Relaxed structures: CaScHf2N4

One point defect at a time was put into CaScHf2N4: N vacancy (next to 2 Ca, 3 Hf and 1 Sc); Hf-on-Sc antisite; Hf vacancy (site 2 of 2). The perfect cell has 32 atoms. Its lattice was held, and the atoms relaxed.

A neutral N vacancy (next to 2 Ca, 3 Hf and 1 Sc) in CaScHf2N4 (Imma), 32-atom cell, relaxed in r2SCAN:
31
Lattice="-6.4639 0 0 0 -6.54 0 0 0 9.193" pbc="T T T"
N -4.798 -4.922 0.09
N -1.666 -4.922 0.09
N 0 -6.392 2.335
Hf -4.893 -4.854 2.3
Hf -1.571 -4.854 2.3
N -3.232 -3.417 2.258
N 0 -3.402 2.324
Ca -4.854 -1.635 2.299
Ca -1.61 -1.635 2.299
N -4.876 -4.914 4.507
N -1.588 -4.914 4.507
Hf 0 -6.536 4.602
Sc -3.232 -3.282 4.607
Hf 0 -3.255 4.631
N -4.875 -1.628 4.672
N -1.589 -1.628 4.672
Sc -3.232 -0.017 4.725
Ca -4.865 -4.899 6.893
Ca -1.599 -4.899 6.893
N 0 -3.152 6.865
N -3.232 -3.146 6.933
Hf -4.863 -1.658 6.894
Hf -1.601 -1.658 6.894
N -3.232 -0.118 6.932
N 0 -0.139 6.857
N -4.805 -1.63 9.118
N -1.659 -1.63 9.118
Hf -3.232 -0.02 9.07
Sc 0 -6.539 9.189
Hf -3.232 -3.284 9.184
Sc 0 -3.253 9.155

A neutral N vacancy (next to 2 Ca, 3 Hf and 1 Sc) in CaScHf2N4 (Imma), 32-atom cell, relaxed in PBEsol:
31
Lattice="-6.4237 0 0 0 -6.4985 0 0 0 9.1331" pbc="T T T"
N -4.773 -4.891 0.086
N -1.651 -4.891 0.086
N -3.212 -3.388 2.248
N 0 -6.356 2.316
Hf -4.862 -4.822 2.284
Hf -1.562 -4.822 2.284
N 0 -3.375 2.307
Ca -4.823 -1.623 2.284
Ca -1.601 -1.623 2.284
N -4.84 -4.883 4.481
N -1.584 -4.883 4.481
Hf 0 -6.495 4.573
Sc -3.212 -3.261 4.577
Hf 0 -3.235 4.601
N -4.84 -1.617 4.637
N -1.584 -1.617 4.637
Sc -3.212 -0.018 4.694
Ca -4.834 -4.869 6.848
Ca -1.589 -4.869 6.848
N 0 -3.139 6.825
Hf -4.833 -1.648 6.849
Hf -1.591 -1.648 6.849
N 0 -0.132 6.817
N -3.212 -3.133 6.883
N -3.212 -0.113 6.882
Hf -3.212 -0.02 9.013
Sc 0 -6.497 9.128
Hf -3.212 -3.263 9.124
Sc 0 -3.233 9.095
N -4.779 -1.619 9.064
N -1.644 -1.619 9.064

A neutral Hf-on-Sc antisite in CaScHf2N4 (Imma), 32-atom cell, relaxed in r2SCAN:
{"group": "P2/m", "cell": {"a": 6.54, "b": 6.464, "c": 9.193, "beta": 90.0}, "sites": [["Ca", "4o", 0.2489, 0.2509, 0.2509], ["Hf", "1b", 0, 0.5, 0], ["Hf", "1c", 0, 0, 0.5], ["Hf", "1d", 0.5, 0, 0], ["Hf", "1e", 0.5, 0.5, 0], ["Hf", "1g", 0.5, 0, 0.5], ["Hf", "4o", 0.2494, 0.2509, 0.7491], ["N", "2m", 0.0211, 0, 0.7457], ["N", "2m", 0.482, 0, 0.7504], ["N", "2n", 0.021, 0.5, 0.7545], ["N", "2n", 0.4797, 0.5, 0.7542], ["N", "4o", 0.2504, 0.2441, 0.5088], ["N", "4o", 0.2526, 0.2519, 0.9923], ["Sc", "1a", 0, 0, 0], ["Sc", "1f", 0, 0.5, 0.5], ["Sc", "1h", 0.5, 0.5, 0.5]]}

A neutral Hf-on-Sc antisite in CaScHf2N4 (Imma), 32-atom cell, relaxed in PBEsol:
{"group": "P2/m", "cell": {"a": 6.498, "b": 6.424, "c": 9.133, "beta": 90.0}, "sites": [["Ca", "4o", 0.249, 0.2509, 0.2509], ["Hf", "1b", 0, 0.5, 0], ["Hf", "1c", 0, 0, 0.5], ["Hf", "1d", 0.5, 0, 0], ["Hf", "1e", 0.5, 0.5, 0], ["Hf", "1g", 0.5, 0, 0.5], ["Hf", "4o", 0.2494, 0.2509, 0.7491], ["N", "2m", 0.0202, 0, 0.7462], ["N", "2m", 0.4829, 0, 0.7504], ["N", "2n", 0.02, 0.5, 0.754], ["N", "2n", 0.4807, 0.5, 0.7539], ["N", "4o", 0.2503, 0.2449, 0.5083], ["N", "4o", 0.2521, 0.2516, 0.9928], ["Sc", "1a", 0, 0, 0], ["Sc", "1f", 0, 0.5, 0.5], ["Sc", "1h", 0.5, 0.5, 0.5]]}

A neutral Hf vacancy (site 2 of 2) in CaScHf2N4 (Imma), 32-atom cell, relaxed in r2SCAN:
{"group": "P2/m", "cell": {"a": 6.464, "b": 6.54, "c": 9.193, "beta": 90.0}, "sites": [["Ca", "1a", 0, 0, 0], ["Ca", "1d", 0.5, 0, 0], ["Ca", "1f", 0, 0.5, 0.5], ["Ca", "1h", 0.5, 0.5, 0.5], ["Hf", "1c", 0, 0, 0.5], ["Hf", "1e", 0.5, 0.5, 0], ["Hf", "1g", 0.5, 0, 0.5], ["Hf", "4o", 0.2425, 0.2572, 0.7651], ["N", "2m", 0.007, 0, 0.7447], ["N", "2m", 0.4978, 0, 0.7409], ["N", "2n", 0.0131, 0.5, 0.7485], ["N", "2n", 0.4973, 0.5, 0.7611], ["N", "4o", 0.2494, 0.2269, 0.4995], ["N", "4o", 0.265, 0.2603, 0.9913], ["Sc", "4o", 0.247, 0.2546, 0.2405]]}

A neutral Hf vacancy (site 2 of 2) in CaScHf2N4 (Imma), 32-atom cell, relaxed in PBEsol:
{"group": "P2/m", "cell": {"a": 6.424, "b": 6.498, "c": 9.133, "beta": 90.0}, "sites": [["Ca", "1a", 0, 0, 0], ["Ca", "1d", 0.5, 0, 0], ["Ca", "1f", 0, 0.5, 0.5], ["Ca", "1h", 0.5, 0.5, 0.5], ["Hf", "1c", 0, 0, 0.5], ["Hf", "1e", 0.5, 0.5, 0], ["Hf", "1g", 0.5, 0, 0.5], ["Hf", "4o", 0.244, 0.2563, 0.7629], ["N", "2m", 0.0056, 0, 0.7446], ["N", "2m", 0.497, 0, 0.7413], ["N", "2n", 0.0111, 0.5, 0.7487], ["N", "2n", 0.4974, 0.5, 0.7603], ["N", "4o", 0.2495, 0.228, 0.5009], ["N", "4o", 0.2644, 0.2601, 0.9923], ["Sc", "4o", 0.2461, 0.255, 0.2403]]}
